Relaxed structures from a DFT study of 3C-SiC (F-43m) with Sn on 6.25% of the Si sites (3.0×10²¹ cm⁻³); periodic array of neutral dopants, at the undoped r2SCAN lattice

They can include metastable forms, forms that only their symmetry keeps from distorting, and reference structures, such as a clean host or a free molecule. Many lattices were held, and may come from another functional.

A doped cell (SnSi15C16), relaxed in r2SCAN on the undoped crystal's lattice:
{"group": "I-43m", "cell": {"a": 8.713}, "sites": [["C", "8c", 0.138, 0.138, 0.138], ["C", "24g", 0.123, 0.123, 0.6256], ["Si", "6b", 0, 0, 0.5], ["Si", "24g", 0.0015, 0.2531, 0.2531], ["Sn", "2a", 0, 0, 0]]}
